Relaxed structures: BP

Biaxial strain was applied to BP in the (111) plane. Positive strain is tensile. The atoms and the rest of the lattice relaxed, so that the only stress is the imposed one.

BP (F-43m), -1.5% biaxial strain in the (111) plane, relaxed in r2SCAN (GPAW):
{"group": "R3m", "cell": {"a": 3.161, "c": 7.881}, "sites": [["B", "3a", 0, 0, 0.0005], ["P", "3a", 0, 0, 0.2495]]}

BP (F-43m), -1.5% biaxial strain in the (111) plane, relaxed in PBE (CP2K):
{"group": "R3m", "cell": {"a": 3.165, "c": 7.893}, "sites": [["B", "3a", 0, 0, 0.9995], ["P", "3a", 0, 0, 0.7505]]}

BP (F-43m), -3% biaxial strain in the (111) plane, relaxed in r2SCAN (GPAW):
{"group": "R3m", "cell": {"a": 3.112, "c": 7.904}, "sites": [["B", "3a", 0, 0, 0.0011], ["P", "3a", 0, 0, 0.2489]]}

BP (F-43m), -3% biaxial strain in the (111) plane, relaxed in PBE (CP2K):
{"group": "R3m", "cell": {"a": 3.117, "c": 7.915}, "sites": [["B", "3a", 0, 0, 0.9989], ["P", "3a", 0, 0, 0.7511]]}

BP (F-43m), -4.5% biaxial strain in the (111) plane, relaxed in r2SCAN (GPAW):
{"group": "R3m", "cell": {"a": 3.064, "c": 7.93}, "sites": [["B", "3a", 0, 0, 0.9983], ["P", "3a", 0, 0, 0.7517]]}

BP (F-43m), -4.5% biaxial strain in the (111) plane, relaxed in PBE (CP2K):
{"group": "R3m", "cell": {"a": 3.069, "c": 7.94}, "sites": [["B", "3a", 0, 0, 0.0017], ["P", "3a", 0, 0, 0.2483]]}

BP (F-43m), -4.5% biaxial strain in the (111) plane, other dimensions held, relaxed in r2SCAN (GPAW):
{"group": "R3m", "cell": {"a": 3.064, "c": 7.86}, "sites": [["B", "3a", 0, 0, 0.9985], ["P", "3a", 0, 0, 0.7515]]}

BP (F-43m), -4.5% biaxial strain in the (111) plane, other dimensions held, relaxed in PBE (CP2K):
{"group": "R3m", "cell": {"a": 3.069, "c": 7.871}, "sites": [["B", "3a", 0, 0, 0.0015], ["P", "3a", 0, 0, 0.2485]]}
